Relaxed structures: Hg4SSeTe2

In Hg4SSeTe2, a fraction x of the Hg atoms was replaced by Zn. Every composition used one cell of 8 atoms with 4 of these sites, and the atoms and the lattice relaxed.

Hg4SSeTe2 (I-42m), relaxed in AM05 (VASP):
{"group": "I-42m", "cell": {"a": 6.3, "c": 12.561}, "sites": [["Hg", "8i", 0.2425, 0.2425, 0.6147], ["S", "2b", 0, 0, 0.5], ["Se", "2a", 0, 0, 0], ["Te", "4d", 0, 0.5, 0.25]]}

Hg4SSeTe2 (I-42m), relaxed in vdW-DF3-opt1 (Quantum ESPRESSO):
{"group": "I-42m", "cell": {"a": 6.313, "c": 12.579}, "sites": [["Hg", "8i", 0.2424, 0.2424, 0.6137], ["S", "2b", 0, 0, 0.5], ["Se", "2a", 0, 0, 0], ["Te", "4d", 0, 0.5, 0.25]]}

Hg4SSeTe2 (I-42m), relaxed in LDA (CP2K):
{"group": "I-42m", "cell": {"a": 6.223, "c": 12.404}, "sites": [["Hg", "8i", 0.2423, 0.2423, 0.6135], ["S", "2b", 0, 0, 0.5], ["Se", "2a", 0, 0, 0], ["Te", "4d", 0, 0.5, 0.25]]}

ZnHg3SSeTe2 (Cm), relaxed in r2SCAN (our DFT code):
{"group": "Cm", "cell": {"a": 8.76, "b": 8.831, "c": 7.522, "beta": 125.46}, "sites": [["Hg", "2a", 0.368, 0.5, 0.2594], ["Hg", "4b", 0.3867, 0.2446, 0.7731], ["S", "2a", 0.4918, 0, 0.0084], ["Se", "2a", 0.0185, 0, 0.0124], ["Te", "4b", 0.4936, 0.2293, 0.4849], ["Zn", "2a", 0.3612, 0, 0.2038]]}

ZnHg3SSeTe2 (Cm), relaxed in PBEsol (our DFT code):
{"group": "Cm", "cell": {"a": 8.668, "b": 8.737, "c": 7.475, "beta": 125.35}, "sites": [["Hg", "2a", 0.1331, 0, 0.747], ["Hg", "4b", 0.1144, 0.2559, 0.2267], ["S", "2a", 0.0066, 0.5, 0.9912], ["Se", "2a", 0.4817, 0.5, 0.9874], ["Te", "4b", 0.0069, 0.2698, 0.5142], ["Zn", "2a", 0.1359, 0.5, 0.7927]]}

ZnHg3SSeTe2 (Cm), relaxed in AM05 (VASP):
{"group": "Cm", "cell": {"a": 8.718, "b": 8.771, "c": 7.519, "beta": 125.37}, "sites": [["Hg", "2a", 0.3682, 0.5, 0.2542], ["Hg", "4b", 0.3848, 0.2443, 0.7721], ["S", "2a", 0.4931, 0, 0.0091], ["Se", "2a", 0.0187, 0, 0.0126], ["Te", "4b", 0.493, 0.2303, 0.4862], ["Zn", "2a", 0.3643, 0, 0.2076]]}

ZnHg3SSeTe2 (Cm), relaxed in HSE06 (our DFT code):
{"group": "Cm", "cell": {"a": 8.763, "b": 8.806, "c": 7.544, "beta": 125.41}, "sites": [["Hg", "2a", 0.1312, 0, 0.7441], ["Hg", "4b", 0.1155, 0.2556, 0.2283], ["S", "2a", 0.0061, 0.5, 0.9916], ["Se", "2a", 0.4825, 0.5, 0.9886], ["Te", "4b", 0.0062, 0.2687, 0.5128], ["Zn", "2a", 0.1366, 0.5, 0.7933]]}

Zn2Hg2SSeTe2 (Fmm2), relaxed in PBEsol (our DFT code):
{"group": "Fmm2", "cell": {"a": 8.422, "b": 8.562, "c": 12.085}, "sites": [["Hg", "8c", 0, 0.2442, 0.3873], ["S", "4a", 0, 0, 0.5111], ["Se", "4a", 0, 0, 0.0125], ["Te", "8b", 0.25, 0.25, 0.2372], ["Zn", "8d", 0.2392, 0, 0.6137]]}

Zn2Hg2SSeTe2 (Fmm2), relaxed in AM05 (VASP):
{"group": "Fmm2", "cell": {"a": 8.465, "b": 8.595, "c": 12.143}, "sites": [["Hg", "8c", 0, 0.2447, 0.3867], ["S", "4a", 0, 0, 0.5111], ["Se", "4a", 0, 0, 0.0127], ["Te", "8b", 0.25, 0.25, 0.2374], ["Zn", "8d", 0.2389, 0, 0.614]]}

Zn2Hg2SSeTe2 (Fmm2), relaxed in vdW-DF3-opt1 (Quantum ESPRESSO):
{"group": "Fmm2", "cell": {"a": 8.449, "b": 8.603, "c": 12.173}, "sites": [["Hg", "8c", 0, 0.2446, 0.3876], ["S", "4a", 0, 0, 0.5115], ["Se", "4a", 0, 0, 0.0131], ["Te", "8b", 0.25, 0.25, 0.2364], ["Zn", "8d", 0.2389, 0, 0.6136]]}

Zn2Hg2SSeTe2 (Fmm2), relaxed in PBE0 (VASP):
{"group": "Fmm2", "cell": {"a": 8.525, "b": 8.638, "c": 12.181}, "sites": [["Hg", "8c", 0, 0.2446, 0.3863], ["S", "4a", 0, 0, 0.5108], ["Se", "4a", 0, 0, 0.0119], ["Te", "8b", 0.25, 0.25, 0.2384], ["Zn", "8d", 0.2396, 0, 0.6139]]}

Zn2Hg2SSeTe2 (Fmm2), relaxed in HSE06 (our DFT code):
{"group": "Fmm2", "cell": {"a": 8.534, "b": 8.644, "c": 12.189}, "sites": [["Hg", "8c", 0, 0.2446, 0.3864], ["S", "4a", 0, 0, 0.5106], ["Se", "4a", 0, 0, 0.0117], ["Te", "8b", 0.25, 0.25, 0.2386], ["Zn", "8d", 0.2395, 0, 0.6139]]}

Zn2Hg2SSeTe2 (Fmm2), relaxed in LDA (CP2K):
{"group": "Fmm2", "cell": {"a": 8.358, "b": 8.502, "c": 11.999}, "sites": [["Hg", "8c", 0, 0.2436, 0.3879], ["S", "4a", 0, 0, 0.5115], ["Se", "4a", 0, 0, 0.0123], ["Te", "8b", 0.25, 0.25, 0.2368], ["Zn", "8d", 0.2395, 0, 0.6135]]}

Zn3HgSSeTe2 (Cm), relaxed in r2SCAN (our DFT code):
{"group": "Cm", "cell": {"a": 8.457, "b": 8.416, "c": 7.246, "beta": 125.53}, "sites": [["Hg", "2a", 0.3642, 0.5, 0.2404], ["S", "2a", 0.4797, 0, 0.9871], ["Se", "2a", 0.0071, 0, 0.9864], ["Te", "4b", 0.0061, 0.2674, 0.512], ["Zn", "2a", 0.3653, 0, 0.2142], ["Zn", "4b", 0.3858, 0.2405, 0.774]]}

Zn3HgSSeTe2 (Cm), relaxed in PBEsol (our DFT code):
{"group": "Cm", "cell": {"a": 8.385, "b": 8.344, "c": 7.198, "beta": 125.49}, "sites": [["Hg", "2a", 0.3629, 0.5, 0.2386], ["S", "2a", 0.4811, 0, 0.988], ["Se", "2a", 0.0066, 0, 0.9867], ["Te", "4b", 0.006, 0.2673, 0.512], ["Zn", "2a", 0.3656, 0, 0.2145], ["Zn", "4b", 0.3859, 0.2402, 0.7741]]}

Zn3HgSSeTe2 (Cm), relaxed in AM05 (VASP):
{"group": "Cm", "cell": {"a": 8.419, "b": 8.376, "c": 7.231, "beta": 125.48}, "sites": [["Hg", "2a", 0.3651, 0.5, 0.2412], ["S", "2a", 0.4812, 0, 0.988], ["Se", "2a", 0.0062, 0, 0.9864], ["Te", "4b", 0.0058, 0.2677, 0.5119], ["Zn", "2a", 0.365, 0, 0.2136], ["Zn", "4b", 0.3855, 0.2401, 0.7735]]}

Zn3HgSSeTe2 (Cm), relaxed in HSE06 (our DFT code):
{"group": "Cm", "cell": {"a": 8.479, "b": 8.445, "c": 7.285, "beta": 125.47}, "sites": [["Hg", "2a", 0.3653, 0.5, 0.241], ["S", "2a", 0.4823, 0, 0.9885], ["Se", "2a", 0.0059, 0, 0.9874], ["Te", "4b", 0.0051, 0.2662, 0.5107], ["Zn", "2a", 0.3654, 0, 0.2143], ["Zn", "4b", 0.3855, 0.2405, 0.7737]]}

Zn4SSeTe2 (I-42m), relaxed in AM05 (VASP):
{"group": "I-42m", "cell": {"a": 5.813, "c": 11.569}, "sites": [["S", "2b", 0, 0, 0.5], ["Se", "2a", 0, 0, 0], ["Te", "4d", 0, 0.5, 0.25], ["Zn", "8i", 0.2411, 0.2411, 0.6127]]}

Zn4SSeTe2 (I-42m), relaxed in vdW-DF3-opt1 (Quantum ESPRESSO):
{"group": "I-42m", "cell": {"a": 5.811, "c": 11.548}, "sites": [["S", "2b", 0, 0, 0.5], ["Se", "2a", 0, 0, 0], ["Te", "4d", 0, 0.5, 0.25], ["Zn", "8i", 0.241, 0.241, 0.6123]]}

Zn4SSeTe2 (I-42m), relaxed in PBE0 (VASP):
{"group": "I-42m", "cell": {"a": 5.855, "c": 11.652}, "sites": [["S", "2b", 0, 0, 0.5], ["Se", "2a", 0, 0, 0], ["Te", "4d", 0, 0.5, 0.25], ["Zn", "8i", 0.2414, 0.2414, 0.6128]]}

Zn4SSeTe2 (I-42m), relaxed in LDA (CP2K):
{"group": "I-42m", "cell": {"a": 5.75, "c": 11.434}, "sites": [["S", "2b", 0, 0, 0.5], ["Se", "2a", 0, 0, 0], ["Te", "4d", 0, 0.5, 0.25], ["Zn", "8i", 0.2409, 0.2409, 0.6122]]}
